Relaxed structures: Ba3HfTi2O9

In Ba3HfTi2O9, one Ti atom in 6 was replaced by Ga or Sb. All runs used one cell of 45 atoms, in which the atoms and the lattice relaxed.

Ba3HfTi2O9 (P-3m1), relaxed in CAM-B3LYP:
{"group": "P-3m1", "cell": {"a": 5.727, "c": 7.023}, "sites": [["Ba", "1a", 0, 0, 0], ["Ba", "2d", "1/3", "2/3", 0.3269], ["Hf", "1b", 0, 0, 0.5], ["O", "3e", 0, 0.5, 0], ["O", "6i", 0.1717, 0.3433, 0.6735], ["Ti", "2d", "1/3", "2/3", 0.8364]]}

Ga substituting for Ti in Ba3HfTi2O9 (P-3m1), 1 in 6, spin-polarized, relaxed in r2SCAN:
{"group": "R3", "cell": {"a": 9.934, "c": 21.096}, "sites": [["Ba", "3a", 0, 0, 0.2245], ["Ba", "3a", 0, 0, 0.5569], ["Ba", "3a", 0, 0, 0.8906], ["Ba", "9b", 0, 0.3322, 0.4428], ["Ba", "9b", 0.0001, 0.6663, 0.0001], ["Ga", "3a", 0, 0, 0.3895], ["Hf", "9b", 0.0014, 0.6695, 0.4995], ["O", "9b", 0.0004, 0.495, 0.5575], ["O", "9b", 0.0005, 0.1656, 0.6669], ["O", "9b", 0.0011, 0.8387, 0.7758], ["O", "9b", 0.1619, 0.1608, 0.1092], ["O", "9b", 0.162, 0.3334, 0.2242], ["O", "9b", 0.1627, 0.496, 0.9985], ["O", "9b", 0.1635, 0.3338, 0.5577], ["O", "9b", 0.1648, 0.1647, 0.4426], ["O", "9b", 0.1664, 0.0004, 0.0002], ["Ti", "3a", 0, 0, 0.0552], ["Ti", "3a", 0, 0, 0.7204], ["Ti", "9b", 0.0053, 0.3372, 0.946]]}

Ga substituting for Ti in Ba3HfTi2O9 (P-3m1), 1 in 6, spin-polarized, relaxed in PBEsol:
{"group": "R3", "cell": {"a": 9.878, "c": 20.981}, "sites": [["Ba", "3a", 0, 0, 0.2246], ["Ba", "3a", 0, 0, 0.5568], ["Ba", "3a", 0, 0, 0.8907], ["Ba", "9b", 0.0002, 0.6672, 0.3334], ["Ba", "9b", 0.0013, 0.3345, 0.1095], ["Ga", "3a", 0, 0, 0.389], ["Hf", "9b", 0.0011, 0.669, 0.4997], ["O", "9b", 0.0001, 0.835, 0.4426], ["O", "9b", 0.0008, 0.1661, 0.6667], ["O", "9b", 0.0008, 0.4952, 0.5574], ["O", "9b", 0.0012, 0.839, 0.7755], ["O", "9b", 0.162, 0.1607, 0.1092], ["O", "9b", 0.162, 0.3335, 0.2242], ["O", "9b", 0.1628, 0.496, 0.9986], ["O", "9b", 0.1633, 0.3341, 0.5579], ["O", "9b", 0.1663, 0.0006, 0.0002], ["Ti", "3a", 0, 0, 0.0549], ["Ti", "3a", 0, 0, 0.7205], ["Ti", "9b", 0.0042, 0.3366, 0.9463]]}

Ga substituting for Ti in Ba3HfTi2O9 (P-3m1), 1 in 6, spin-polarized, relaxed in r2SCAN+D3(BJ):
{"group": "R3", "cell": {"a": 9.905, "c": 21.033}, "sites": [["Ba", "3a", 0, 0, 0.2245], ["Ba", "3a", 0, 0, 0.5567], ["Ba", "3a", 0, 0, 0.8906], ["Ba", "9b", 0.0003, 0.6672, 0.3334], ["Ba", "9b", 0.0013, 0.3346, 0.1095], ["Ga", "3a", 0, 0, 0.3892], ["Hf", "9b", 0.0012, 0.6693, 0.4996], ["O", "9b", 0.0005, 0.1659, 0.6668], ["O", "9b", 0.0005, 0.4951, 0.5575], ["O", "9b", 0.0011, 0.8388, 0.7757], ["O", "9b", 0.1619, 0.1608, 0.1092], ["O", "9b", 0.162, 0.3334, 0.2242], ["O", "9b", 0.163, 0.4962, 0.9986], ["O", "9b", 0.1633, 0.3339, 0.5577], ["O", "9b", 0.1647, 0.1647, 0.4425], ["O", "9b", 0.1664, 0.0004, 0.0002], ["Ti", "3a", 0, 0, 0.0551], ["Ti", "3a", 0, 0, 0.7205], ["Ti", "9b", 0.0048, 0.3369, 0.9461]]}

Sb substituting for Ti in Ba3HfTi2O9 (P-3m1), 1 in 6, spin-polarized, relaxed in r2SCAN:
{"group": "R3", "cell": {"a": 9.963, "c": 21.144}, "sites": [["Ba", "3a", 0, 0, 0.2225], ["Ba", "3a", 0, 0, 0.5592], ["Ba", "3a", 0, 0, 0.8903], ["Ba", "9b", 0.0002, 0.3374, 0.4428], ["Ba", "9b", 0.0021, 0.6686, 0.6663], ["Hf", "9b", 0.0039, 0.6682, 0.8338], ["O", "9b", 0.0003, 0.4952, 0.2243], ["O", "9b", 0.0004, 0.8385, 0.4433], ["O", "9b", 0.0006, 0.168, 0.6663], ["O", "9b", 0.0008, 0.8373, 0.109], ["O", "9b", 0.1626, 0.3335, 0.2242], ["O", "9b", 0.1636, 0.3333, 0.8904], ["O", "9b", 0.1636, 0.1625, 0.776], ["O", "9b", 0.165, 0.0004, 0.3345], ["O", "9b", 0.1664, 0.4994, 0.6661], ["Sb", "3a", 0, 0, 0.3877], ["Ti", "3a", 0, 0, 0.0532], ["Ti", "3a", 0, 0, 0.7218], ["Ti", "9b", 0.0014, 0.3404, 0.278]]}

Sb substituting for Ti in Ba3HfTi2O9 (P-3m1), 1 in 6, spin-polarized, relaxed in PBEsol:
{"group": "R3", "cell": {"a": 9.907, "c": 21.027}, "sites": [["Ba", "3a", 0, 0, 0.2221], ["Ba", "3a", 0, 0, 0.5595], ["Ba", "3a", 0, 0, 0.8904], ["Ba", "9b", 0.0002, 0.3379, 0.4428], ["Ba", "9b", 0.003, 0.6694, 0.6663], ["Hf", "9b", 0.0037, 0.6685, 0.8339], ["O", "9b", 0.0001, 0.4964, 0.5572], ["O", "9b", 0.0003, 0.4954, 0.2243], ["O", "9b", 0.0004, 0.8377, 0.4433], ["O", "9b", 0.0006, 0.8375, 0.1089], ["O", "9b", 0.0006, 0.1676, 0.6664], ["O", "9b", 0.1624, 0.3335, 0.2243], ["O", "9b", 0.1633, 0.1625, 0.7759], ["O", "9b", 0.1663, 0.0004, 0.334], ["O", "9b", 0.1665, 0.4995, 0.6661], ["Sb", "3a", 0, 0, 0.3874], ["Ti", "3a", 0, 0, 0.0533], ["Ti", "3a", 0, 0, 0.7216], ["Ti", "9b", 0.0013, 0.3398, 0.2782]]}

Sb substituting for Ti in Ba3HfTi2O9 (P-3m1), 1 in 6, spin-polarized, relaxed in r2SCAN+D3(BJ):
{"group": "R3", "cell": {"a": 9.934, "c": 21.082}, "sites": [["Ba", "3a", 0, 0, 0.2258], ["Ba", "3a", 0, 0, 0.5568], ["Ba", "3a", 0, 0, 0.889], ["Ba", "9b", 0.0001, 0.3375, 0.1096], ["Ba", "9b", 0.0025, 0.6688, 0.333], ["Hf", "9b", 0.0037, 0.6684, 0.5005], ["O", "9b", 0.0004, 0.8384, 0.1099], ["O", "9b", 0.0004, 0.4952, 0.8909], ["O", "9b", 0.0005, 0.1677, 0.3331], ["O", "9b", 0.0009, 0.8373, 0.7757], ["O", "9b", 0.1625, 0.3335, 0.8909], ["O", "9b", 0.1635, 0.3334, 0.5572], ["O", "9b", 0.1637, 0.1626, 0.4427], ["O", "9b", 0.1652, 0.0003, 0.0011], ["O", "9b", 0.1665, 0.4996, 0.3329], ["Sb", "3a", 0, 0, 0.0542], ["Ti", "3a", 0, 0, 0.3882], ["Ti", "3a", 0, 0, 0.7198], ["Ti", "9b", 0.0015, 0.34, 0.9447]]}
